InGa5Te3Se3 (Cm)

The starting structure is that of GaTe (C2/m), with 1/6 of the Ga replaced by In and 1/2 of the Te replaced by Se in one ordered arrangement.

HSE06+D3: hybrid DFT (VASP), gave the structure
r2SCAN+D3(BJ): meta-GGA DFT (our DFT code), relaxed for itself
r2SCAN+D3(BJ)+SOC: meta-GGA DFT (our DFT code), at the HSE06+D3 geometry

Computing times, on virtual CPUs of a shared AMD EPYC server
Method | k-points | One run
HSE06+D3 (VASP) | 4×4×2 | not given
r2SCAN+D3(BJ) (our DFT code) | 7×7×3 | 3.1 min on 2 CPUs
MS-PBEl (VASP) | 7×7×3 | not given
r2SCAN+D3(BJ)+SOC (our DFT code) | 7×7×3 | 4 min on 6 CPUs
HISS (our DFT code) | 4×4×2 | 2.5 min on 2 CPUs
One run is the wall time to compute the 12-atom cell from scratch, at fixed geometry with those k-points, plus any analysis of its bands, orbitals and charges, which differs between methods. Semilocal runs correct the energies, forces and stresses of HSE06+D3 (VASP) for a coarse k-mesh, and a single run's time leaves them out.

HSE06+D3 (VASP): In tests on layered crystals, this functional mostly had a layer's own lattice within 1%, but put the layers 2 to 3% too far apart. The HSE06+D3 k-mesh is coarse, which can put its gap about 0.1 eV off.

Property | HSE06+D3 | r2SCAN+D3(BJ) | r2SCAN+D3(BJ)+SOC
Band gap (eV) | 1.76 | 1.34 | 1.35
Formation energy (eV/atom) | n/a | −0.523 | n/a
Volume per atom (Å³) | 28.95 | 28.54 | n/a
Harmonic-mean electron mass (m_e) | n/a | 0.267 | 0.276
Harmonic-mean hole mass (m_e) | n/a | 0.42 | 0.43

In HSE06+D3 the valence edge is mainly Te p, Ga p and Se p. rVV10 in our DFT code disagrees on the band gap, giving 0.43 eV. Local-orbital LDA in the program SIESTA disagrees on the band gap, giving 0.76 eV.

At 0 K, rVV10 in our DFT code finds no imaginary vibration at the zone centre.

The crystal is monoclinic (Cm). Its primitive cell in POSCAR format:
InGa5Te3Se3
1.0
0 -3.965 0
-8.693 1.9825 -0.1444
2.8026 0 -10.0321
Ga Se In Te
5 3 1 3
Direct
0.1371 0.2742 0.4124
0.8605 0.7211 0.5843
0.2439 0.4879 0.3008
0.753 0.5059 0.6964
0.5764 0.1529 0.0935
0.1607 0.3213 0.0701
0.5528 0.1055 0.3189
0.4479 0.8958 0.6638
0.4398 0.8797 0.9157
0.8321 0.6641 0.9497
0.1491 0.2982 0.6695
0.8467 0.6934 0.3248